Relaxed structures: CsRb2YI6

One point defect at a time was put into CsRb2YI6: Rb vacancy (site 1 of 2); Cs-on-Rb antisite (site 2 of 2). The perfect cell has 30 atoms. Its lattice was held, and the atoms relaxed.

A neutral Rb vacancy (site 1 of 2) in CsRb2YI6 (R3), 30-atom cell, spin-polarized, relaxed in r2SCAN:
29
Lattice="-9.028 0 0 -4.514 7.8185 0 0 0 -23.0685" pbc="T T T"
I -8.267 2.771 -20.862
I -11.523 5.774 -20.862
I -7.294 7.093 -20.862
Rb -4.514 2.606 -20.054
Y -9.028 5.212 -19.097
Rb 0 0 -17.61
I -10.819 3.356 -17.52
I -6.525 4.59 -17.52
I -9.741 7.691 -17.52
I -8.348 2.305 -14.439
I -11.885 6.077 -14.439
I -6.85 7.254 -14.439
Cs -4.514 2.606 -14.186
Y 0 0 -12.566
Rb -9.028 5.212 -12.183
I -6.461 0.529 -11.025
I -1.742 1.958 -11.025
I -5.339 5.331 -11.025
Rb -4.514 2.606 -8.6
I -2.835 0.801 -5.815
I -6.917 2.054 -5.815
I -3.791 4.963 -5.815
Cs -9.028 5.212 -4.984
Y -4.514 2.606 -4.069
I -5.385 0.259 -2.286
I -2.046 3.026 -2.286
I -6.111 4.534 -2.286
Cs 0 0 -0.829
Rb -9.028 5.212 -0.356

A neutral Rb vacancy (site 1 of 2) in CsRb2YI6 (R3), 30-atom cell, spin-polarized, relaxed in PBEsol:
29
Lattice="-8.8991 0 0 -4.4496 7.7069 0 0 0 -22.6972" pbc="T T T"
I -8.124 2.733 -20.49
I -11.37 5.67 -20.49
I -7.203 7.012 -20.49
Rb -4.45 2.569 -19.655
Y -8.899 5.138 -18.758
Rb 0 0 -17.354
I -10.647 3.295 -17.185
I -6.429 4.545 -17.185
I -9.621 7.573 -17.185
I -8.207 2.263 -14.28
I -11.735 5.976 -14.28
I -6.756 7.175 -14.28
Cs -4.45 2.569 -13.924
Y 0 0 -12.418
Rb -8.899 5.138 -12.08
I -6.347 0.537 -10.925
I -1.741 1.942 -10.925
I -5.261 5.229 -10.925
Rb -4.45 2.569 -8.452
I -2.835 0.749 -5.719
I -6.833 2.08 -5.719
I -3.681 4.877 -5.719
Cs -8.899 5.138 -4.832
Y -4.45 2.569 -3.995
I -5.356 0.263 -2.232
I -1.999 2.937 -2.232
I -5.993 4.507 -2.232
Cs 0 0 -0.768
Rb -8.899 5.138 -0.331

A neutral Cs-on-Rb antisite (site 2 of 2) in CsRb2YI6 (R3), 30-atom cell, relaxed in r2SCAN:
30
Lattice="-9.028 0 0 -4.514 7.8185 0 0 0 -23.0685" pbc="T T T"
I -8.053 2.971 -21.171
I -11.457 5.488 -21.171
I -7.575 7.178 -21.171
Rb -4.514 2.606 -20.092
Y -9.028 5.212 -19.321
I -10.763 3.378 -17.654
I -6.572 4.627 -17.654
I -9.749 7.632 -17.654
Cs 0 0 -16.921
Cs -4.514 2.606 -15.081
I -7.934 2.132 -13.727
I -12.242 5.805 -13.727
I -6.907 7.7 -13.727
Rb -9.028 5.212 -12.278
Y 0 0 -11.865
I -10.123 2.286 -10.138
I -5.946 5.727 -10.138
I -11.015 7.624 -10.138
Rb -4.514 2.606 -8.787
Cs -9.028 5.212 -7.778
I -3.382 0.454 -5.924
I -6.944 2.702 -5.924
I -3.216 4.662 -5.924
Rb 0 0 -4.683
Y -4.514 2.606 -4.086
I -5.984 0.529 -2.404
I -1.98 2.372 -2.404
I -5.578 4.918 -2.404
Rb -9.028 5.212 -0.986
Cs 0 0 -0.113

A neutral Cs-on-Rb antisite (site 2 of 2) in CsRb2YI6 (R3), 30-atom cell, relaxed in PBEsol:
30
Lattice="-8.8991 0 0 -4.4496 7.7069 0 0 0 -22.6972" pbc="T T T"
I -7.906 2.947 -20.819
I -11.293 5.373 -20.819
I -7.498 7.093 -20.819
Rb -4.45 2.569 -19.703
Y -8.899 5.138 -18.982
I -10.604 3.322 -17.324
I -6.474 4.57 -17.324
I -9.619 7.522 -17.324
Cs 0 0 -16.643
Cs -4.45 2.569 -14.816
I -7.836 2.098 -13.561
I -12.064 5.737 -13.561
I -6.798 7.579 -13.561
Rb -8.899 5.138 -12.142
Y 0 0 -11.699
I -9.966 2.27 -10.006
I -5.881 5.648 -10.006
I -10.85 7.496 -10.006
Rb -4.45 2.569 -8.639
Cs -8.899 5.138 -7.68
I -3.362 0.432 -5.828
I -6.844 2.695 -5.828
I -3.143 4.579 -5.828
Rb 0 0 -4.634
Y -4.45 2.569 -4.004
I -5.941 0.537 -2.356
I -1.944 2.293 -2.356
I -5.463 4.876 -2.356
Rb -8.899 5.138 -0.962
Cs 0 0 -0.061
